Relaxed structures: CrSiTe3

A uniaxial stress strained CrSiTe3 along [1-100]. Positive strain is tensile. The atoms and the rest of the lattice relaxed, so that the only stress is the imposed one.

CrSiTe3 (R-3), +0.8% uniaxial strain along [1-100], spin-polarized, relaxed in r2SCAN+D3(BJ):
{"group": "P-1", "cell": {"a": 6.786, "b": 6.835, "c": 7.936, "alpha": 64.75, "beta": 64.95, "gamma": 60.24}, "sites": [["Cr", "2i", 0.1661, 0.1657, 0.5021], ["Si", "2i", 0.446, 0.4452, 0.6642], ["Te", "2i", 0.0563, 0.4196, 0.7482], ["Te", "2i", 0.2242, 0.9431, 0.2515], ["Te", "2i", 0.4202, 0.7751, 0.7485]]}

CrSiTe3 (R-3), +0.8% uniaxial strain along [1-100], spin-polarized, relaxed in rVV10:
{"group": "P-1", "cell": {"a": 6.884, "b": 6.935, "c": 7.932, "alpha": 90.38, "beta": 115.43, "gamma": 119.76}, "sites": [["Cr", "2i", 0.3314, 0.1655, 0.4973], ["Si", "2i", 0.1107, 0.5557, 0.6671], ["Te", "2i", 0.1695, 0.9463, 0.7516], ["Te", "2i", 0.1956, 0.776, 0.2485], ["Te", "2i", 0.4721, 0.4189, 0.2487]]}

CrSiTe3 (R-3), +1.6% uniaxial strain along [1-100], spin-polarized, relaxed in r2SCAN+D3(BJ):
{"group": "P-1", "cell": {"a": 6.773, "b": 6.873, "c": 7.908, "alpha": 64.77, "beta": 65.17, "gamma": 60.48}, "sites": [["Cr", "2i", 0.1662, 0.1655, 0.5022], ["Si", "2i", 0.4466, 0.4451, 0.6646], ["Te", "2i", 0.0567, 0.4197, 0.748], ["Te", "2i", 0.2244, 0.9422, 0.2515], ["Te", "2i", 0.421, 0.7741, 0.7485]]}

CrSiTe3 (R-3), +1.6% uniaxial strain along [1-100], spin-polarized, relaxed in rVV10:
{"group": "P-1", "cell": {"a": 6.871, "b": 6.973, "c": 7.902, "alpha": 64.37, "beta": 64.8, "gamma": 60.48}, "sites": [["Cr", "2i", 0.166, 0.1653, 0.5027], ["Si", "2i", 0.4456, 0.4441, 0.6675], ["Te", "2i", 0.0536, 0.4189, 0.7511], ["Te", "2i", 0.2233, 0.9455, 0.2483], ["Te", "2i", 0.4204, 0.7751, 0.7515]]}

CrSiTe3 (R-3), +2.4% uniaxial strain along [1-100], spin-polarized, relaxed in r2SCAN+D3(BJ):
{"group": "P-1", "cell": {"a": 6.762, "b": 6.911, "c": 7.879, "alpha": 64.78, "beta": 65.39, "gamma": 60.71}, "sites": [["Cr", "2i", 0.1663, 0.1652, 0.5022], ["Si", "2i", 0.4472, 0.4449, 0.665], ["Te", "2i", 0.0571, 0.4198, 0.7479], ["Te", "2i", 0.2246, 0.9413, 0.2514], ["Te", "2i", 0.4219, 0.7731, 0.7485]]}

CrSiTe3 (R-3), +2.4% uniaxial strain along [1-100], spin-polarized, relaxed in rVV10:
{"group": "P-1", "cell": {"a": 6.858, "b": 7.012, "c": 7.871, "alpha": 64.38, "beta": 65.02, "gamma": 60.72}, "sites": [["Cr", "2i", 0.1661, 0.165, 0.5027], ["Si", "2i", 0.4462, 0.4439, 0.668], ["Te", "2i", 0.054, 0.419, 0.751], ["Te", "2i", 0.2234, 0.9446, 0.2482], ["Te", "2i", 0.4212, 0.7742, 0.7516]]}

CrSiTe3 (R-3), +2.4% uniaxial strain along [1-100], other dimensions held, spin-polarized, relaxed in r2SCAN+D3(BJ):
{"group": "P-1", "cell": {"a": 6.797, "b": 6.92, "c": 7.975, "alpha": 64.61, "beta": 64.78, "gamma": 60.58}, "sites": [["Cr", "2i", 0.1662, 0.1655, 0.502], ["Si", "2i", 0.4454, 0.4453, 0.6638], ["Te", "2i", 0.0556, 0.4202, 0.7461], ["Te", "2i", 0.2271, 0.9403, 0.2534], ["Te", "2i", 0.4193, 0.7738, 0.7464]]}

CrSiTe3 (R-3), +2.4% uniaxial strain along [1-100], other dimensions held, spin-polarized, relaxed in rVV10:
{"group": "P-1", "cell": {"a": 6.897, "b": 7.021, "c": 7.977, "alpha": 64.22, "beta": 64.39, "gamma": 60.58}, "sites": [["Cr", "2i", 0.1661, 0.1653, 0.5025], ["Si", "2i", 0.4443, 0.4444, 0.6667], ["Te", "2i", 0.0525, 0.4194, 0.7491], ["Te", "2i", 0.226, 0.9436, 0.2504], ["Te", "2i", 0.4185, 0.775, 0.7493]]}
